Relaxed structures: Ti2PdS6

Sheets with different numbers of (010) layers were taken from layered Ti2PdS6, stacked as in the bulk. Indices refer to the conventional cell of the ordered crystal (P-1). Each sheet stands free in vacuum, and its atoms and in-plane lattice relaxed.

Ti2PdS6 (P-1), relaxed in rVV10 (Quantum ESPRESSO):
{"group": "P-1", "cell": {"a": 3.285, "b": 5.939, "c": 9.831, "alpha": 102.33, "beta": 97.02, "gamma": 104.31}, "sites": [["Pd", "1a", 0, 0, 0], ["S", "2i", 0.0363, 0.8305, 0.4482], ["S", "2i", 0.1082, 0.3097, 0.8808], ["S", "2i", 0.1746, 0.2397, 0.2395], ["Ti", "2i", 0.4338, 0.0585, 0.7271]]}

A sheet of Ti2PdS6 (P-1), 1 layer, relaxed in HSE06+D3 (VASP):
9
Lattice="3.2259 0.0011 0 -1.1621 9.5445 0 0 0 16.4474" pbc="T T F"
S -0.004 1.553 6.493
S 2.1 7.611 6.927
S -0.158 4.52 7.312
Ti 1.628 2.665 7.895
Pd 0 0 8.224
Ti 0.436 6.88 8.552
S 2.222 5.026 9.135
S -0.036 1.935 9.521
S 2.068 7.993 9.954

A sheet of Ti2PdS6 (P-1), 1 layer, relaxed in rVV10 (Quantum ESPRESSO):
9
Lattice="3.2682 0.0053 0 -1.165 9.7037 0 0 0 16.4474" pbc="T T F"
S 0.016 1.573 6.443
S 2.148 7.743 6.889
S -0.149 4.573 7.289
Ti 1.673 2.7 7.887
Pd 0 0 8.224
Ti 0.43 7.009 8.56
S 2.252 5.136 9.159
S -0.045 1.966 9.558
S 2.087 8.136 10.004

A sheet of Ti2PdS6 (P-1), 1 layer, relaxed in r2SCAN+D3(BJ) (our DFT code):
9
Lattice="3.2408 -0.0035 0 -1.1813 9.5757 0 0 0 16.4474" pbc="T T F"
S 0.001 1.548 6.478
S 2.101 7.638 6.913
S -0.159 4.527 7.307
Ti 1.64 2.664 7.894
Pd 0 0 8.224
Ti 0.42 6.908 8.554
S 2.219 5.045 9.141
S -0.042 1.934 9.534
S 2.058 8.024 9.97

A sheet of Ti2PdS6 (P-1), 2 layers, relaxed in HSE06+D3 (VASP):
18
Lattice="3.228 -0.0004 0 -1.1672 9.5609 0 0 0 22.0215" pbc="T T F"
S -0.001 1.545 6.429
S 2.119 7.605 6.86
S -0.156 4.508 7.252
Ti 1.63 2.654 7.829
Pd -1.15 9.542 8.156
Ti 0.465 6.857 8.482
S 2.23 5.002 9.078
S -0.027 1.923 9.452
S 2.099 7.975 9.857
S 1.735 0.164 12.165
S 0.632 6.217 12.57
S 1.604 3.137 12.944
Ti 0.14 1.283 13.54
Pd 0.589 8.159 13.866
Ti 2.203 5.485 14.193
S 0.761 3.632 14.77
S 1.714 0.534 15.161
S 0.606 6.595 15.593

A sheet of Ti2PdS6 (P-1), 2 layers, relaxed in rVV10 (Quantum ESPRESSO):
18
Lattice="3.2776 -0.0019 0 -1.1894 9.7279 0 0 0 22.0215" pbc="T T F"
S 0.004 1.561 6.427
S 2.158 7.711 6.873
S -0.156 4.554 7.296
Ti 1.663 2.675 7.871
Pd -1.173 9.693 8.195
Ti 0.459 6.961 8.538
S 2.254 5.086 9.173
S -0.041 1.939 9.537
S 2.124 8.103 9.938
S 1.765 0.177 12.083
S 0.652 6.342 12.484
S 1.635 3.193 12.849
Ti 0.152 1.32 13.483
Pd 0.595 8.316 13.826
Ti 2.226 5.604 14.15
S 0.767 3.728 14.726
S 1.731 0.568 15.149
S 0.607 6.72 15.594

A sheet of Ti2PdS6 (P-1), 2 layers, relaxed in r2SCAN+D3(BJ) (our DFT code):
18
Lattice="3.2451 -0.0058 0 -1.1894 9.5945 0 0 0 22.0215" pbc="T T F"
S -0.007 1.539 6.496
S 2.12 7.616 6.932
S -0.164 4.509 7.344
Ti 1.632 2.646 7.913
Pd -1.173 9.567 8.233
Ti 0.455 6.868 8.569
S 2.221 5.006 9.185
S -0.037 1.912 9.549
S 2.1 8 9.941
S 1.74 0.16 12.081
S 0.632 6.254 12.472
S 1.619 3.154 12.836
Ti 0.14 1.298 13.452
Pd 0.579 8.194 13.789
Ti 2.208 5.514 14.108
S 0.76 3.657 14.677
S 1.72 0.544 15.089
S 0.602 6.627 15.525

A sheet of Ti2PdS6 (P-1), 3 layers, relaxed in HSE06+D3 (VASP):
27
Lattice="3.2286 -0.0006 0 -1.1678 9.5654 0 0 0 27.5956" pbc="T T F"
S 0.005 1.54 6.385
S 2.126 7.601 6.818
S -0.15 4.503 7.21
Ti 1.636 2.649 7.786
Pd -1.144 9.54 8.111
Ti 0.472 6.853 8.439
S 2.236 4.998 9.036
S -0.021 1.917 9.408
S 2.106 7.973 9.811
S 1.74 0.154 12.102
S 0.653 6.201 12.502
S 1.61 3.12 12.883
Ti 0.145 1.271 13.474
Pd 0.605 8.144 13.798
Ti 2.234 5.451 14.122
S 0.768 3.601 14.713
S 1.725 0.521 15.094
S 0.639 6.568 15.494
S -0.896 8.314 17.784
S 2.4 4.805 18.188
S 0.142 1.723 18.56
Ti 0.739 9.434 19.157
Pd 2.355 6.747 19.484
Ti 0.742 4.073 19.81
S 2.529 2.219 20.385
S -0.915 8.686 20.778
S 2.373 5.182 21.211

A sheet of Ti2PdS6 (P-1), 3 layers, relaxed in rVV10 (Quantum ESPRESSO):
27
Lattice="3.2807 -0.0031 0 -1.194 9.7376 0 0 0 27.5956" pbc="T T F"
S 0 1.563 6.426
S 2.157 7.717 6.872
S -0.161 4.556 7.295
Ti 1.66 2.676 7.869
Pd -1.179 9.702 8.192
Ti 0.457 6.966 8.536
S 2.253 5.09 9.171
S -0.044 1.94 9.534
S 2.124 8.109 9.934
S 1.762 0.16 12.068
S 0.671 6.305 12.462
S 1.639 3.166 12.855
Ti 0.146 1.294 13.47
Pd 0.609 8.289 13.798
Ti 2.265 5.546 14.126
S 0.773 3.675 14.741
S 1.741 0.535 15.133
S 0.649 6.681 15.527
S -0.906 8.469 17.662
S 2.456 4.9 18.062
S 0.159 1.751 18.424
Ti 0.76 9.612 19.059
Pd 2.397 6.876 19.403
Ti 0.751 4.164 19.726
S 2.572 2.284 20.301
S -0.94 8.861 20.724
S 2.411 5.278 21.17

A sheet of Ti2PdS6 (P-1), 3 layers, relaxed in r2SCAN+D3(BJ) (our DFT code):
27
Lattice="3.2464 -0.0055 0 -1.189 9.6014 0 0 0 27.5956" pbc="T T F"
S -0.001 1.532 6.531
S 2.127 7.613 6.968
S -0.16 4.503 7.379
Ti 1.638 2.639 7.947
Pd -1.167 9.565 8.267
Ti 0.461 6.863 8.605
S 2.228 5.002 9.22
S -0.031 1.905 9.582
S 2.107 7.998 9.974
S 1.739 0.148 12.1
S 0.653 6.225 12.488
S 1.62 3.13 12.873
Ti 0.138 1.278 13.473
Pd 0.596 8.172 13.798
Ti 2.244 5.464 14.122
S 0.762 3.612 14.722
S 1.729 0.518 15.108
S 0.642 6.594 15.495
S -0.915 8.346 17.621
S 2.413 4.838 18.013
S 0.154 1.741 18.376
Ti 0.731 9.48 18.991
Pd 2.359 6.779 19.329
Ti 0.743 4.103 19.649
S 2.541 2.239 20.217
S -0.934 8.731 20.627
S 2.383 5.21 21.065
